Relaxed structures: TiRu2IrAl2

In TiRu2IrAl2, every Ir atom was replaced by Rh, Ag or Pt. Each began in the structure of TiRu2IrAl2, and the atoms and the lattice relaxed within its symmetry.

TiRu2IrAl2 (Cmmm), relaxed in optPBE-vdW (VASP):
{"group": "Cmmm", "cell": {"a": 4.327, "b": 12.742, "c": 3.063}, "sites": [["Al", "4i", 0, 0.3321, 0], ["Ir", "2c", 0, 0.5, 0.5], ["Ru", "4j", 0, 0.1669, 0.5], ["Ti", "2a", 0, 0, 0]]}

TiRu2IrAl2 (Cmmm), relaxed in optB88-vdW (SIESTA):
{"group": "Cmmm", "cell": {"a": 4.335, "b": 12.75, "c": 3.065}, "sites": [["Al", "4i", 0, 0.3324, 0], ["Ir", "2c", 0, 0.5, 0.5], ["Ru", "4j", 0, 0.1662, 0.5], ["Ti", "2a", 0, 0, 0]]}

TiRu2PtAl2 (Cmmm), relaxed in optPBE-vdW (VASP):
{"group": "Cmmm", "cell": {"a": 4.322, "b": 12.6, "c": 3.15}, "sites": [["Al", "4i", 0, 0.3295, 0], ["Pt", "2c", 0, 0.5, 0.5], ["Ru", "4j", 0, 0.1644, 0.5], ["Ti", "2a", 0, 0, 0]]}

TiRu2PtAl2 (Cmmm), relaxed in optB88-vdW (SIESTA):
{"group": "Cmmm", "cell": {"a": 4.329, "b": 12.617, "c": 3.153}, "sites": [["Al", "4i", 0, 0.3297, 0], ["Pt", "2c", 0, 0.5, 0.5], ["Ru", "4j", 0, 0.1638, 0.5], ["Ti", "2a", 0, 0, 0]]}
